YPtAl (P-62m)

YPtAl was modelled from YPtIn (P-62m) by replacing In by Al.

How was it computed?
VASP relaxed the cell in r2SCAN, with PBE PAW potentials (Al, Y_sv, Pt), a 450 eV cutoff, Gaussian smearing of 0.1 eV. A copy was also relaxed with PBEsol (GPAW), the machine-learned potential PET-OMat-S and LDA (VASP).

Computing times, on virtual CPUs of a shared Intel Xeon server
Method | k-points | One run
r2SCAN (VASP) | 5×5×8 | not given
PBEsol (GPAW) | 5×5×8 | 1.7 min on 2 CPUs
LDA (VASP) | 5×5×8 | not given
LAK (VASP) | 5×5×8 | not given
PET-OMat-S | n/a | under 1 s on 1 CPU
One run is the wall time to compute the 9-atom cell from scratch, at fixed geometry with those k-points, plus any analysis of its bands, orbitals and charges, which differs between methods.

The density of states is a broadened average over interpolated bands, and can be 20% or more from the value at the Fermi level itself.

Where are the atoms?
data_YPtAl
_symmetry_space_group_name_H-M 'P-62m'
_symmetry_Int_Tables_number 189
_cell_length_a 7.037
_cell_length_b 7.037
_cell_length_c 4.122
_cell_angle_alpha 90
_cell_angle_beta 90
_cell_angle_gamma 120
loop_
_atom_site_label
_atom_site_fract_x
_atom_site_fract_y
_atom_site_fract_z
Y1 0 0.416 0.5
Al1 0 0.7647 0
Pt1 0 0 0.5
Pt2 0.3333 0.6667 0

What is known of its stability?
At 0 K, PET-OMat-S finds no imaginary vibration in a supercell of 18 atoms.

What does the calculation predict?
Formation energy (eV/atom): r2SCAN gives −1.227, PBEsol gives −1.118, PET-OMat-S gives −1.138, LDA gives −1.161
Volume per atom (Å³): r2SCAN gives 19.64, PBEsol gives 19.27, PET-OMat-S gives 19.91, LDA gives 18.83
Bulk modulus (GPa): PET-OMat-S gives 106
Density of states at E_F (states/eV per atom): r2SCAN gives 0.63, PBEsol gives 0.73, LDA gives 0.70

It has no band gap in r2SCAN, and the states at the Fermi level are mainly Y d, Pt p and Pt d.